Ba2IrCoCd4 (Amm2)

This crystal was built from Ba2IrCuAl4 (Amm2) by replacing Al by Cd, then replacing Cu by Co.

How was it computed?
PBEsol: plane-wave DFT (VASP), gave the structure
SevenNet-l3i5: machine-learned potential, relaxed for itself
r2SCAN: meta-GGA DFT (VASP), at the PBEsol geometry
MS1: meta-GGA DFT (VASP), at the PBEsol geometry

Computing times, on virtual CPUs of a shared AMD EPYC server
Method | k-points | One run
PBEsol (VASP) | 5×9×9 | not given
r2SCAN (VASP) | 5×9×9 | not given
MS1 (VASP) | 5×9×9 | not given
SevenNet-l3i5 | n/a | under 1 s on 1 CPU
PBEsol+DMFT (w2dynamics) | 8×8×4 | 16 min on 8 CPUs
One run is the wall time to compute the 8-atom cell from scratch, at fixed geometry with those k-points, plus any analysis of its bands, orbitals and charges, which differs between methods. DMFT's k-points and times are for primitive cells, which can have fewer atoms, and one run covers its bands and all the iterations of its loop.

MS1 is a meta-GGA “made simple”, with one fitted parameter. The density of states is a broadened average over interpolated bands, and can be 20% or more from the value at the Fermi level itself. The spins were started parallel, and another order may lie lower.

Where are the atoms?
data_Ba2IrCoCd4
_symmetry_space_group_name_H-M 'Amm2'
_symmetry_Int_Tables_number 38
_cell_length_a 8.037
_cell_length_b 4.407
_cell_length_c 11.025
_cell_angle_alpha 90
_cell_angle_beta 90
_cell_angle_gamma 90
loop_
_atom_site_label
_atom_site_fract_x
_atom_site_fract_y
_atom_site_fract_z
Cd1 0.1974 0 0.7115
Cd2 0.3152 0 0.3746
Co1 0.5 0 0.8227
Ba1 0 0 0.9903
Ba2 0.5 0 0.0923
Ir1 0 0 0.2661

What does the calculation predict?
Property | Method and value
Formation energy (eV/atom) | PBEsol gives −0.055, SevenNet-l3i5 gives −0.099
Spin moment per atom (μB) | PBEsol gives 0.12, r2SCAN gives 0.19, MS1 gives 0.20
Volume per atom (Å³) | PBEsol gives 24.41, SevenNet-l3i5 gives 26.76
Bulk modulus (GPa) | SevenNet-l3i5 gives 32
Density of states at E_F (states/eV per atom) | PBEsol gives 0.79, r2SCAN gives 0.47, MS1 gives 0.48

It has no band gap in PBEsol. Dynamical mean-field theory (PBEsol+DMFT in w2dynamics; U = 7.3 eV and J = 0.88 eV on Co d) describes the paramagnet at 600 K. Such results depend on U and J. The paramagnet is a Fermi liquid. It has a mass enhancement of 1.6 and no large unscreened d moment.

What is known of its stability?
At 0 K, SevenNet-l3i5 finds no imaginary vibration in a supercell of 64 atoms.